Relaxed structures: YMgBiSb

One point defect at a time was put into YMgBiSb: Mg vacancy; Sb vacancy; Y vacancy. The perfect cell has 32 atoms. Its lattice was held, and the atoms relaxed.

A neutral Mg vacancy in YMgBiSb (P4/nmm), 32-atom cell, relaxed in PBE:
{"group": "I-4m2", "cell": {"a": 8.958, "c": 21.668}, "sites": [["Bi", "2c", 0, 0.5, 0.25], ["Bi", "2d", 0, 0.5, 0.75], ["Bi", "4e", 0, 0, 0.2514], ["Bi", "8h", 0.2498, 0.2502, 0.25], ["Mg", "2b", 0, 0, 0.5], ["Mg", "4f", 0, 0.5, 0.5026], ["Mg", "8g", 0.2359, 0.2359, 0], ["Sb", "8i", 0, 0.249, 0.9099], ["Sb", "8i", 0, 0.2512, 0.4136], ["Y", "8i", 0, 0.2475, 0.1375], ["Y", "8i", 0, 0.2564, 0.6374]]}

A neutral Sb vacancy in YMgBiSb (P4/nmm), 32-atom cell, relaxed in PBE:
{"group": "I4mm", "cell": {"a": 8.958, "c": 21.668}, "sites": [["Bi", "8d", 0, 0.2498, 0.9987], ["Bi", "8d", 0, 0.2502, 0.5048], ["Mg", "8d", 0, 0.2298, 0.7398], ["Mg", "8d", 0, 0.257, 0.2528], ["Sb", "2a", 0, 0, 0.1651], ["Sb", "4b", 0, 0.5, 0.1608], ["Sb", "8c", 0.2481, 0.2481, 0.3408], ["Y", "2a", 0, 0, 0.393], ["Y", "2a", 0, 0, 0.8817], ["Y", "4b", 0, 0.5, 0.3874], ["Y", "8c", 0.2414, 0.2414, 0.1142]]}

A neutral Y vacancy in YMgBiSb (P4/nmm), 32-atom cell, relaxed in PBE:
{"group": "I4mm", "cell": {"a": 8.958, "c": 21.668}, "sites": [["Bi", "8d", 0, 0.2479, 0.4968], ["Bi", "8d", 0, 0.2519, 0.0016], ["Mg", "8d", 0, 0.2466, 0.7489], ["Mg", "8d", 0, 0.2558, 0.2539], ["Sb", "2a", 0, 0, 0.1677], ["Sb", "2a", 0, 0, 0.6579], ["Sb", "4b", 0, 0.5, 0.1604], ["Sb", "8c", 0.2444, 0.2444, 0.8383], ["Y", "2a", 0, 0, 0.8862], ["Y", "4b", 0, 0.5, 0.3881], ["Y", "8c", 0.2471, 0.2471, 0.6116]]}
